Trigonal Au3P from first principles

Au3P was modelled from Cu3P (P-3m1) by replacing Cu by Au.

Method
The geometry is from PBEsol (VASP, 520 eV cutoff) under symmetry constraints. Values from the machine-learned potential SevenNet-l3i5 follow a separate relaxation.

Computing times, on virtual CPUs of a shared server
Method | k-points | One run
PBEsol (VASP) | 8×8×4 | not given
SCAN (GPAW) | 8×8×4 | 7.4 min on 2 CPUs
SevenNet-l3i5 | n/a | under 1 s on 1 CPU
One run is the wall time to compute the 8-atom cell from scratch, at fixed geometry with those k-points, plus any analysis of its bands, orbitals and charges, which differs between methods.

A machine-learned potential finds that this structure, once disturbed, distorts and gains at least 151 meV per atom. The density of states is a broadened average over interpolated bands, and can be 20% or more from the value at the Fermi level itself. The formation energy's elemental references include orthorhombic P.

Structure
data_Au3P
_symmetry_space_group_name_H-M 'P-3m1'
_symmetry_Int_Tables_number 164
_cell_length_a 4.292
_cell_length_b 4.292
_cell_length_c 8.87
_cell_angle_alpha 90
_cell_angle_beta 90
_cell_angle_gamma 120
loop_
_atom_site_label
_atom_site_fract_x
_atom_site_fract_y
_atom_site_fract_z
P1 0.3333 0.6667 0.3252
Au1 0.6667 0.3333 0.394
Au2 0.6667 0.3333 0.0597
Au3 0 0 0.2002

Properties
Method | Formation energy (eV/atom) | Volume per atom (Å³) | Density of states at E_F (states/eV per atom)
PBEsol | 0.200 | 17.69 | 0.30
SevenNet-l3i5 | 0.194 | 19.34 | n/a

It has no band gap in PBEsol. Local-orbital PBE in the program SIESTA has no result, as its relaxation didn't settle in 14 steps.

Stability
At 0 K, SevenNet-l3i5 finds it unstable against strain. In PBEsol it is unstable against its elements.